Monoclinic Cs2CaPb2Te4 from first principles

Cs2CaPb2Te4 was modelled from Cs2CaCd2Te4 (C2/m) by replacing Cd by Pb.

VASP relaxed the cell in r2SCAN, with PBE PAW potentials (Ca_sv, Te, Cs_sv, Pb_d), a 500 eV cutoff, Gaussian smearing of 0.02 eV. That geometry also served for the hybrid HSE06 (VASP). A copy was also relaxed with PBEsol (GPAW).

Computing times, on virtual CPUs of a shared Intel Xeon server
Method | k-points | One run
r2SCAN (VASP) | 6×3×6 | not given
r2SCAN (GPAW) | 6×3×6 | 48 min on 8 CPUs
PBEsol (GPAW) | 6×3×6 | 5.8 min on 8 CPUs
SOGGA11-X (VASP) | 3×2×3 | not given
HSE06 (VASP) | 3×2×3 | not given
One run is the wall time to compute the 9-atom cell from scratch, at fixed geometry with those k-points, plus any analysis of its bands, orbitals and charges, which differs between methods.

An atom moved by 0.8 Å as the cell relaxed, so its bonds may not be those that it was built with. Spin-orbit coupling is left out of the properties listed below, though the crystal holds Pb and Te.

{"space_group": "C2/m (No. 12)", "abc_angstrom": [19.51, 4.554, 9.56], "angles": [90, 117.31, 90], "sites": [["Ca", "2a", 0, 0, 0], ["Pb", "4i", 0.6877, 0, 0.0323], ["Te", "4i", 0.1838, 0, 0.2394], ["Te", "4i", 0.4735, 0, 0.2118], ["Cs", "4i", 0.1194, 0, 0.5598]]}

Property | Method and value
Band gap (eV) | r2SCAN gives 1.10, HSE06 gives 1.35, PBEsol gives 0.79
Formation energy (eV/atom) | r2SCAN gives −1.084, PBEsol gives −0.863
Volume per atom (Å³) | r2SCAN gives 41.93, PBEsol gives 39.41
Harmonic-mean electron mass (m_e) | r2SCAN gives 0.322
Harmonic-mean hole mass (m_e) | r2SCAN gives 1.11

In r2SCAN the valence edge is mainly Te p. SOGGA11-X typically makes a semiconductor's gap 1.6 eV too wide. The hybrid SOGGA11-X in the program VASP disagrees on the band gap, giving 2.72 eV.

At 0 K, the machine-learned potential PET-OMat-S finds no imaginary vibration in a supercell of 18 atoms.